Relaxed structures: ZnHgSSe

A uniaxial stress strained ZnHgSSe along [11-20]. Positive strain is tensile. Indices refer to the conventional cell of the ordered crystal (R3m). The atoms and the rest of the lattice relaxed, so that the only stress is the imposed one.

ZnHgSSe (R3m), -2% uniaxial strain along [11-20], relaxed in PBEsol (VASP):
{"group": "Cm", "cell": {"a": 7.117, "b": 3.99, "c": 7.117, "beta": 110.19}, "sites": [["Hg", "2a", 0.496, 0, 0.498], ["S", "2a", 0.1184, 0, 0.3529], ["Se", "2a", 0.1327, 0.5, 0.8912], ["Zn", "2a", 0.0029, 0, 0.0079]]}

ZnHgSSe (R3m), -1% uniaxial strain along [11-20], relaxed in PBEsol (VASP):
{"group": "Cm", "cell": {"a": 7.085, "b": 4.031, "c": 7.086, "beta": 109.83}, "sites": [["Hg", "2a", 0.4974, 0, 0.4973], ["S", "2a", 0.1182, 0, 0.3534], ["Se", "2a", 0.1317, 0.5, 0.8917], ["Zn", "2a", 0.0027, 0, 0.0076]]}

ZnHgSSe (R3m), +1% uniaxial strain along [11-20], relaxed in PBEsol (VASP):
{"group": "Cm", "cell": {"a": 7.02, "b": 4.113, "c": 7.022, "beta": 109.08}, "sites": [["Hg", "2a", 0.0002, 0.5, 0.4959], ["S", "2a", 0.1178, 0, 0.3546], ["Se", "2a", 0.1298, 0.5, 0.8927], ["Zn", "2a", 0.0022, 0, 0.0069]]}

ZnHgSSe (R3m), +2% uniaxial strain along [11-20], relaxed in PBEsol (VASP):
{"group": "Cm", "cell": {"a": 6.987, "b": 4.153, "c": 6.99, "beta": 108.68}, "sites": [["Hg", "2a", 0.0014, 0.5, 0.4951], ["S", "2a", 0.1176, 0, 0.3552], ["Se", "2a", 0.129, 0.5, 0.8931], ["Zn", "2a", 0.002, 0, 0.0066]]}

ZnHgSSe (R3m), +2% uniaxial strain along [11-20], other dimensions held, relaxed in PBEsol (VASP):
{"group": "Cm", "cell": {"a": 7.053, "b": 4.153, "c": 7.054, "beta": 109.47}, "sites": [["Hg", "2a", 0.0012, 0.5, 0.4949], ["S", "2a", 0.1177, 0, 0.3553], ["Se", "2a", 0.1289, 0.5, 0.8929], ["Zn", "2a", 0.0021, 0, 0.0069]]}
